Crystal record: ZnMn2Ti2O8 (Cmce)

The starting structure is that of Zn3V2O8 (Cmce), with the Zn on one of its sites replaced by Mn, and V replaced by Ti.

VASP relaxed the atoms and the lattice in PBE+U, with PBE PAW potentials (O, Ti_pv, Mn_pv, Zn), a 520 eV cutoff, Gaussian smearing of 0.05 eV, U = 3.9 eV on Mn d and 4×4×3 k-points along the computed cell's own vectors. r2SCAN was run once at that geometry, with no U, from the same starting spins. The spins are collinear and spin–orbit coupling is left out, so no moment has an orbital part. An atom's moment is the part within a sphere round it, so the atoms' moments needn't add up to the cell's. In a test, such moments on V to Ni lay typically 0.2 to 0.4 μB from measured ordered moments. In a test, a search of spin orders like the one below ended with antiparallel spins for three in four known antiferromagnets, and with parallel ones for seven in eight ferromagnets.

Computing times, on virtual CPUs of a shared Intel Xeon server
Method | k-points | Work | Runs | Total CPU time
PBE+U (VASP) | 4×4×3 | 1 cell of 26 atoms, relaxed | 4 | 2.4 h
r2SCAN (VASP) | 4×4×3 | 1 cell of 26 atoms, fixed geometry | 1 | 75 min
A total includes any relaxation, mostly from another method's geometry, and further runs for band edges, spin states, other properties or references, whose cells and meshes can differ.

A machine-learned potential finds that the relaxed structure, once disturbed, distorts and gains about 14 meV per atom or more. The PBE+U formation energy is against the pure elements, each relaxed by the same method but with no U on Mn. It includes the fitted corrections of Wang et al. (2021) that the Materials Project uses: −0.687 eV for each O and −1.668 eV for each Mn. In a test on known compounds, such values lay typically 0.05 eV per atom from measured enthalpies, and over 0.18 in one case of ten. It doesn't show whether the crystal is stable against other compounds.

Property | Method and value
Net spin moment of the 26-atom cell | PBE+U gives 16.00 μB, r2SCAN gives 16.00 μB
Formation energy | PBE+U gives −2.578 eV/atom
Volume | PBE+U gives 11.79 Å³ per atom

In PBE+U the state given has parallel spins, and a gap at the computed k-points. Its spins started with sizes of 0.6 μB on Ti and 5 μB on Mn. The crystal was first relaxed from a start with parallel spins, and two other patterns of signs were then tried at that geometry. The first state is the one given. The nearest other had antiparallel spins that cancel, and lay within 1 meV per atom of Mn of it, above or below. So small a difference leaves the true order open. The relaxation kept the symmetry of the atoms and their starting spins. Any distortions of under 0.02 Å were then averaged out.

The crystal is orthorhombic, Cmce (No. 64), with a = 6.273 Å, b = 11.812 Å, c = 8.277 Å. These and the sites are of the conventional cell, and the computed one has 26 atoms.

Element | Site | Position | Spin moment in PBE+U (μB) | Spin moment in r2SCAN (μB)
O | 16g | 0.2359, 0.3805, 0.0190 | −0.04 | −0.02
O | 8f | 0, 0.0009, 0.2465 | 0.01 | 0.03
O | 8f | 0, 0.2572, 0.2685 | 0.02 | 0.05
Ti | 8f | 0, 0.1272, 0.3890 | 0.08 | 0.10
Mn | 8e | 1/4, 0.3700, 1/4 | 3.86 | 3.73
Zn | 4a | 0, 0, 0 | 0.01 | 0.00